Relaxed structures: KCN5O2

In KCN5O2, every C atom was replaced by B, Si or P. Each began in the structure of KCN5O2, and the atoms and the lattice relaxed within its symmetry.

KCN5O2 (P21/c), relaxed in PBEsol:
{"group": "P2_1/c", "cell": {"a": 4.918, "b": 13.259, "c": 8.002, "beta": 94.45}, "sites": [["C", "4e", 0.0529, 0.6238, 0.7171], ["K", "4e", 0.3424, 0.1317, 0.2412], ["N", "4e", 0.0712, 0.7233, 0.6949], ["N", "4e", 0.1352, 0.0784, 0.679], ["N", "4e", 0.2318, 0.5711, 0.6352], ["N", "4e", 0.2713, 0.7327, 0.5949], ["N", "4e", 0.3681, 0.6414, 0.5592], ["O", "4e", 0.1417, 0.5147, 0.1731], ["O", "4e", 0.2796, 0.1341, 0.6009]]}
